Relaxed structures: Ru11Rh3

The amount of Cu in Ru11Rh3 was varied, by putting it in place of one Rh atom (site 2 of 3) in cells of 42 and 28 atoms. In each cell the atoms and the lattice relaxed.

Ru11Rh3 (P3m1), relaxed in HISS:
{"group": "P3m1", "cell": {"a": 2.671, "c": 29.639}, "sites": [["Rh", "1b", "1/3", "2/3", 0.4631], ["Rh", "1b", "1/3", "2/3", 0.6054], ["Rh", "1c", "2/3", "1/3", 0.6812], ["Ru", "1b", "1/3", "2/3", 0.0361], ["Ru", "1b", "1/3", "2/3", 0.1781], ["Ru", "1b", "1/3", "2/3", 0.3205], ["Ru", "1b", "1/3", "2/3", 0.7527], ["Ru", "1b", "1/3", "2/3", 0.8934], ["Ru", "1c", "2/3", "1/3", 0.107], ["Ru", "1c", "2/3", "1/3", 0.2496], ["Ru", "1c", "2/3", "1/3", 0.3904], ["Ru", "1c", "2/3", "1/3", 0.5349], ["Ru", "1c", "2/3", "1/3", 0.8226], ["Ru", "1c", "2/3", "1/3", 0.9652]]}

Cu substituting for Rh (site 2 of 3) in Ru11Rh3 (P3m1), 11.1% Cu, relaxed in r2SCAN:
{"group": "P31m", "cell": {"a": 4.679, "c": 29.924}, "sites": [["Cu", "1a", 0, 0, 0.6071], ["Rh", "1a", 0, 0, 0.4645], ["Rh", "2b", "1/3", "2/3", 0.464], ["Rh", "2b", "1/3", "2/3", 0.6062], ["Rh", "3c", 0, 0.3325, 0.6797], ["Ru", "1a", 0, 0, 0.0357], ["Ru", "1a", 0, 0, 0.1781], ["Ru", "1a", 0, 0, 0.3209], ["Ru", "1a", 0, 0, 0.7513], ["Ru", "1a", 0, 0, 0.893], ["Ru", "2b", "1/3", "2/3", 0.0358], ["Ru", "2b", "1/3", "2/3", 0.1782], ["Ru", "2b", "1/3", "2/3", 0.3209], ["Ru", "2b", "1/3", "2/3", 0.7517], ["Ru", "2b", "1/3", "2/3", 0.8931], ["Ru", "3c", 0, 0.3298, 0.5358], ["Ru", "3c", 0, 0.3332, 0.3912], ["Ru", "3c", 0, 0.3334, 0.107], ["Ru", "3c", 0, 0.3337, 0.9647], ["Ru", "3c", 0, 0.3338, 0.8218], ["Ru", "3c", 0, 0.3338, 0.2496]]}

Cu substituting for Rh (site 2 of 3) in Ru11Rh3 (P3m1), 11.1% Cu, relaxed in PBEsol:
{"group": "P31m", "cell": {"a": 4.656, "c": 29.813}, "sites": [["Cu", "1a", 0, 0, 0.6071], ["Rh", "1a", 0, 0, 0.4646], ["Rh", "2b", "1/3", "2/3", 0.4641], ["Rh", "2b", "1/3", "2/3", 0.6063], ["Rh", "3c", 0, 0.3326, 0.6796], ["Ru", "1a", 0, 0, 0.0357], ["Ru", "1a", 0, 0, 0.1782], ["Ru", "1a", 0, 0, 0.321], ["Ru", "1a", 0, 0, 0.7511], ["Ru", "1a", 0, 0, 0.8929], ["Ru", "2b", "1/3", "2/3", 0.0358], ["Ru", "2b", "1/3", "2/3", 0.1782], ["Ru", "2b", "1/3", "2/3", 0.321], ["Ru", "2b", "1/3", "2/3", 0.7514], ["Ru", "2b", "1/3", "2/3", 0.8931], ["Ru", "3c", 0, 0.3306, 0.5358], ["Ru", "3c", 0, 0.3331, 0.3914], ["Ru", "3c", 0, 0.3334, 0.107], ["Ru", "3c", 0, 0.3337, 0.9646], ["Ru", "3c", 0, 0.3337, 0.8217], ["Ru", "3c", 0, 0.3338, 0.2497]]}

Cu substituting for Rh (site 2 of 3) in Ru11Rh3 (P3m1), 11.1% Cu, relaxed in HSE06:
{"group": "P31m", "cell": {"a": 4.649, "c": 29.692}, "sites": [["Cu", "1a", 0, 0, 0.6073], ["Rh", "1a", 0, 0, 0.4645], ["Rh", "2b", "1/3", "2/3", 0.4638], ["Rh", "2b", "1/3", "2/3", 0.6058], ["Rh", "3c", 0, 0.3329, 0.6802], ["Ru", "1a", 0, 0, 0.0358], ["Ru", "1a", 0, 0, 0.1779], ["Ru", "1a", 0, 0, 0.3207], ["Ru", "1a", 0, 0, 0.7519], ["Ru", "1a", 0, 0, 0.893], ["Ru", "2b", "1/3", "2/3", 0.0359], ["Ru", "2b", "1/3", "2/3", 0.178], ["Ru", "2b", "1/3", "2/3", 0.3207], ["Ru", "2b", "1/3", "2/3", 0.7523], ["Ru", "2b", "1/3", "2/3", 0.8932], ["Ru", "3c", 0, 0.3289, 0.5354], ["Ru", "3c", 0, 0.3333, 0.3907], ["Ru", "3c", 0, 0.3336, 0.1069], ["Ru", "3c", 0, 0.3338, 0.9649], ["Ru", "3c", 0, 0.3339, 0.2496], ["Ru", "3c", 0, 0.334, 0.8221]]}

Cu substituting for Rh (site 2 of 3) in Ru11Rh3 (P3m1), 11.1% Cu, relaxed in HISS:
{"group": "P31m", "cell": {"a": 4.63, "c": 29.55}, "sites": [["Cu", "1a", 0, 0, 0.6074], ["Rh", "1a", 0, 0, 0.4643], ["Rh", "2b", "1/3", "2/3", 0.4637], ["Rh", "2b", "1/3", "2/3", 0.6055], ["Rh", "3c", 0, 0.3316, 0.6804], ["Ru", "1a", 0, 0, 0.0359], ["Ru", "1a", 0, 0, 0.1778], ["Ru", "1a", 0, 0, 0.3206], ["Ru", "1a", 0, 0, 0.7523], ["Ru", "1a", 0, 0, 0.8931], ["Ru", "2b", "1/3", "2/3", 0.036], ["Ru", "2b", "1/3", "2/3", 0.1779], ["Ru", "2b", "1/3", "2/3", 0.3206], ["Ru", "2b", "1/3", "2/3", 0.7526], ["Ru", "2b", "1/3", "2/3", 0.8932], ["Ru", "3c", 0, 0.3274, 0.5352], ["Ru", "3c", 0, 0.3333, 0.3904], ["Ru", "3c", 0, 0.3336, 0.1069], ["Ru", "3c", 0, 0.3338, 0.965], ["Ru", "3c", 0, 0.3339, 0.2495], ["Ru", "3c", 0, 0.3343, 0.8224]]}

Cu substituting for Rh (site 2 of 3) in Ru11Rh3 (P3m1), 16.7% Cu, relaxed in r2SCAN:
28
Lattice="2.7027 0 0 -1.3513 2.3406 0 0 0 59.7311" pbc="T T T"
Ru 0 1.56 1.104
Ru 1.351 0.78 3.229
Ru 0 1.56 5.36
Ru 1.351 0.78 7.489
Ru 0 1.56 9.625
Ru 1.351 0.78 11.722
Rh 0 1.56 13.91
Ru 1.351 0.78 16.023
Cu 0 1.56 18.134
Rh 1.351 0.78 20.262
Ru 0 1.56 22.413
Ru 1.351 0.78 24.5
Ru 0 1.56 26.635
Ru 1.351 0.78 28.773
Ru 0 1.56 30.9
Ru 1.351 0.78 33.022
Ru 0 1.56 35.158
Ru 1.351 0.78 37.286
Ru 0 1.56 39.419
Ru 1.351 0.78 41.518
Rh 0 1.56 43.697
Ru 1.351 0.78 45.845
Rh 0 1.56 47.962
Rh 1.351 0.78 50.189
Ru 0 1.56 52.344
Ru 1.351 0.78 54.441
Ru 0 1.56 56.571
Ru 1.351 0.78 58.706

Cu substituting for Rh (site 2 of 3) in Ru11Rh3 (P3m1), 16.7% Cu, relaxed in PBEsol:
28
Lattice="2.6899 0 0 -1.345 2.3295 0 0 0 59.5029" pbc="T T T"
Ru 0 1.553 1.098
Ru 1.345 0.777 3.216
Ru 0 1.553 5.339
Ru 1.345 0.777 7.461
Ru 0 1.553 9.589
Ru 1.345 0.777 11.681
Rh 0 1.553 13.856
Ru 1.345 0.777 15.963
Cu 0 1.553 18.064
Rh 1.345 0.777 20.183
Ru 0 1.553 22.321
Ru 1.345 0.777 24.406
Ru 0 1.553 26.534
Ru 1.345 0.777 28.662
Ru 0 1.553 30.782
Ru 1.345 0.777 32.898
Ru 0 1.553 35.025
Ru 1.345 0.777 37.145
Ru 0 1.553 39.271
Ru 1.345 0.777 41.365
Rh 0 1.553 43.533
Ru 1.345 0.777 45.672
Rh 0 1.553 47.782
Rh 1.345 0.777 49.993
Ru 0 1.553 52.138
Ru 1.345 0.777 54.23
Ru 0 1.553 56.353
Ru 1.345 0.777 58.479

Cu substituting for Rh (site 2 of 3) in Ru11Rh3 (P3m1), 16.7% Cu, relaxed in HSE06:
28
Lattice="2.6822 0 0 -1.3411 2.3229 0 0 0 59.4284" pbc="T T T"
Ru 0 1.549 1.087
Ru 1.341 0.774 3.202
Ru 0 1.549 5.314
Ru 1.341 0.774 7.44
Ru 0 1.549 9.562
Ru 1.341 0.774 11.637
Rh 0 1.549 13.814
Ru 1.341 0.774 15.894
Cu 0 1.549 18.046
Rh 1.341 0.774 20.206
Ru 0 1.549 22.321
Ru 1.341 0.774 24.399
Ru 0 1.549 26.513
Ru 1.341 0.774 28.652
Ru 0 1.549 30.759
Ru 1.341 0.774 32.869
Ru 0 1.549 34.988
Ru 1.341 0.774 37.115
Ru 0 1.549 39.223
Ru 1.341 0.774 41.309
Rh 0 1.549 43.474
Ru 1.341 0.774 45.608
Rh 0 1.549 47.706
Rh 1.341 0.774 49.949
Ru 0 1.549 52.076
Ru 1.341 0.774 54.16
Ru 0 1.549 56.271
Ru 1.341 0.774 58.405

Cu substituting for Rh (site 2 of 3) in Ru11Rh3 (P3m1), 16.7% Cu, relaxed in HISS:
28
Lattice="2.6704 0 0 -1.3352 2.3126 0 0 0 59.1779" pbc="T T T"
Ru 0 1.542 1.078
Ru 1.335 0.771 3.183
Ru 0 1.542 5.285
Ru 1.335 0.771 7.401
Ru 0 1.542 9.513
Ru 1.335 0.771 11.575
Rh 0 1.542 13.749
Ru 1.335 0.771 15.816
Cu 0 1.542 17.969
Rh 1.335 0.771 20.133
Ru 0 1.542 22.239
Ru 1.335 0.771 24.308
Ru 0 1.542 26.407
Ru 1.335 0.771 28.54
Ru 0 1.542 30.636
Ru 1.335 0.771 32.735
Ru 0 1.542 34.843
Ru 1.335 0.771 36.961
Ru 0 1.542 39.06
Ru 1.335 0.771 41.133
Rh 0 1.542 43.289
Ru 1.335 0.771 45.415
Rh 0 1.542 47.501
Rh 1.335 0.771 49.743
Ru 0 1.542 51.86
Ru 1.335 0.771 53.933
Ru 0 1.542 56.031
Ru 1.335 0.771 58.158
